Trigonal MgSc2GeO6 from first principles

MgSc2GeO6 was built from ZnGa2GeO6 (P-3m1; itself made from InGaO3 by substitution) by replacing Ga by Sc, then replacing Zn by Mg.

Structure relaxed by r2SCAN+D3(BJ) in our DFT code. Also run on that structure: rVV10+SOC (VASP). Relaxed separately: the hybrid HSE06+D3(BJ) (our DFT code) and rVV10 (our DFT code).

Computing times, on virtual CPUs of a shared Intel Xeon server
Method | k-points | One run
r2SCAN+D3(BJ) (our DFT code) | 10×10×2 | 54 s on 1 CPU
rVV10 (our DFT code) | 10×10×2 | 35 s on 1 CPU
rVV10+SOC (VASP) | 10×10×2 | not given
r2SCAN+rVV10 (VASP) | 10×10×2 | not given
r2SCAN0 (VASP) | 6×6×1 | not given
HSE06+D3(BJ) (our DFT code) | 10×10×2 | 89 s on 2 CPUs
HSE06+D3(BJ) (VASP) | 6×6×1 | not given
RPA@r2SCAN (VASP) | n/a | not given
One run is the wall time to compute the 10-atom cell from scratch, at fixed geometry with those k-points, plus any analysis of its bands, orbitals and charges, which differs between methods. The RPA's time for a cell covers about twenty starts of its program, on the primitive cell and several k-meshes, which count as one run.

HSE06+D3(BJ) (our DFT code): In tests on layered crystals, this functional made a layer's own lattice about 1% too small, and put the layers about 3% too close.

Property | Method and value
Band gap (eV) | r2SCAN+D3(BJ) gives 0.23, HSE06+D3(BJ) gives 1.20, rVV10 gives 0.00, rVV10+SOC gives 0.02
Formation energy (eV/atom) | r2SCAN+D3(BJ) gives −2.715, HSE06+D3(BJ) gives −2.618, rVV10 gives −2.658
Volume per atom (Å³) | r2SCAN+D3(BJ) gives 11.69, HSE06+D3(BJ) gives 11.48, rVV10 gives 12.27
Bulk modulus (GPa) | rVV10 gives 94
Harmonic-mean electron mass (m_e) | HSE06+D3(BJ) gives 0.479
Harmonic-mean hole mass (m_e) | HSE06+D3(BJ) gives 1.54

The r2SCAN+D3(BJ) gap is so narrow that the bands may be crossed or inverted. r2SCAN0 typically makes a semiconductor's gap 0.7 eV too wide. The hybrid r2SCAN0 in the program VASP disagrees on the band gap, giving 1.87 eV.

At 0 K, r2SCAN+D3(BJ) finds no imaginary vibration at the zone centre. The RPA's numerical error is about 5 meV per atom in a crystal with a clear gap and 15 in one without, or at times three times that, so it doesn't resolve smaller differences. In RPA@r2SCAN (VASP), at the r2SCAN+D3(BJ) geometry, this crystal's formation energy from the elements is −2.678 eV/atom.

Trigonal, P-3m1 (No. 164), with a = 3.208 Å, c = 13.115 Å
O 2d (1/3, 2/3, 0.4181), 2d (1/3, 2/3, 0.0629), 2c (0, 0, 0.2272)
Mg 1b (0, 0, 1/2)
Sc 2d (1/3, 2/3, 0.2744)
Ge 1a (0, 0, 0)

Mg has 6 O at 2.14 Å; Sc has 4 O at 1.88 to 1.95 Å; Ge has 6 O at 2.03 Å.